Relaxed structures: MgWO4

Films of MgWO4 with (110) faces were cut to different thicknesses. Each has the bulk's composition, and bare surfaces. The in-plane lattice was held at the bulk's, and all atoms relaxed.

The (110) surface of MgWO4 (I41/amd), 4.8 Å film, relaxed in PBEsol (VASP):
12
Lattice="5.8262 0 0 -1.9622 5.4858 0 0 0 17.4101" pbc="T T F"
O 4.161 1.435 6.535
O -0.297 4.051 6.535
Mg 2.913 0 7.528
W -0.981 2.743 7.555
O 0.525 2.246 8.473
O 3.339 3.239 8.473
O 4.32 0.496 8.938
O -0.456 4.989 8.938
W 0 0 9.855
Mg 1.932 2.743 9.882
O 0.684 1.308 10.875
O 3.18 4.177 10.875

The (110) surface of MgWO4 (I41/amd), 7.1 Å film, relaxed in PBEsol (VASP):
18
Lattice="5.8262 0 0 -1.9622 5.4858 0 0 0 19.7917" pbc="T T F"
O 4.237 1.343 6.554
O -0.373 4.143 6.554
Mg 2.913 0 7.488
W -0.981 2.743 7.512
O 0.432 2.445 8.574
O 3.432 3.041 8.574
O 1.458 0.124 8.842
O 2.406 5.362 8.842
W 0 0 9.896
Mg 1.932 2.743 9.896
O -0.374 1.414 10.949
O 4.238 4.072 10.949
O 2.156 1.23 11.218
O 1.708 4.255 11.218
W 2.913 0 12.28
Mg -0.981 2.743 12.303
O 4.026 1.044 13.238
O -0.162 4.442 13.238

The (110) surface of MgWO4 (I41/amd), 9.5 Å film, relaxed in PBEsol (VASP):
24
Lattice="5.8262 0 0 -1.9622 5.4858 0 0 0 22.1733" pbc="T T F"
O 4.158 1.394 6.583
O -0.293 4.092 6.583
Mg 2.913 0 7.503
W -0.981 2.743 7.558
O 0.434 2.287 8.58
O 3.43 3.199 8.58
O 4.311 0.094 8.921
O -0.447 5.392 8.921
W 0 0 9.873
Mg 1.932 2.743 10.079
O 0.107 1.409 10.999
O 3.757 4.077 10.999
O 3.02 1.409 11.174
O 0.844 4.077 11.174
Mg -0.981 2.743 12.094
W 2.913 0 12.301
O 1.398 0.094 13.253
O 2.466 5.392 13.253
O 3.347 2.287 13.593
O 0.517 3.199 13.593
W 1.932 2.743 14.615
Mg 0 0 14.67
O 1.244 1.394 15.59
O 2.62 4.092 15.59
